Computed properties of Rb3B2Ta3O12 (P-62m)

This crystal was built from K3B2Ta3O12 (P-62m) by replacing K by Rb.

How was it computed?
GPAW relaxed the cell in PBEsol, with GPAW's PBE PAW data sets, plane waves to 800 eV, Gaussian smearing of 0.02 eV. That geometry also served for the hybrid HSEsol (VASP). A copy was also relaxed with the machine-learned potential SevenNet-l3i5+D3(BJ).

Computing times, on virtual CPUs of a shared server
Method | k-points | One run
PBEsol (GPAW) | 3×3×6 | 2.6 min on 6 CPUs
mBJ (VASP) | 3×3×6 | not given
HSEsol (VASP) | 2×2×3 | not given
SevenNet-l3i5+D3(BJ) | n/a | 1.3 s on 1 CPU
One run is the wall time to compute the 20-atom cell from scratch, at fixed geometry with those k-points, plus any analysis of its bands, orbitals and charges, which differs between methods.

The HSEsol k-mesh misses a band edge, which was reached by a step of 0.13 eV along the PBEsol bands.

Where are the atoms?
The crystal is hexagonal (P-62m). Its primitive cell in extended XYZ format, in Å:
20
Lattice="8.8686 0 0 -4.4343 7.6804 0 0 0 3.9333" pbc="T T T"
B 0 5.12 0
B 4.434 2.56 0
O 4.954 3.835 0
O 0.844 6.208 0
O -1.364 5.308 0
O 0.519 3.845 0
O 3.07 2.373 0
O 5.279 1.473 0
O 6.539 0 1.967
O 1.165 2.017 1.967
O -3.27 5.663 1.967
O 1.555 0 0
O 3.657 6.334 0
O -0.777 1.347 0
Rb 3.583 0 1.967
Rb 2.643 4.578 1.967
Rb -1.791 3.103 1.967
Ta 6.69 0 0
Ta 1.089 1.887 0
Ta -3.345 5.793 0

What is known of its stability?
At 0 K, SevenNet-l3i5+D3(BJ) finds no imaginary vibration in a supercell of 40 atoms.

What does the calculation predict?
Property | PBEsol | HSEsol | SevenNet-l3i5+D3(BJ)
Band gap (eV) | 2.62 | 4.01 | n/a
Formation energy (eV/atom) | −2.662 | n/a | −2.663
Volume per atom (Å³) | 13.40 | n/a | 13.58
Bulk modulus (GPa) | n/a | n/a | 159

In PBEsol the gap is indirect; the valence edge is mainly O p; the conduction edge is mainly Ta d.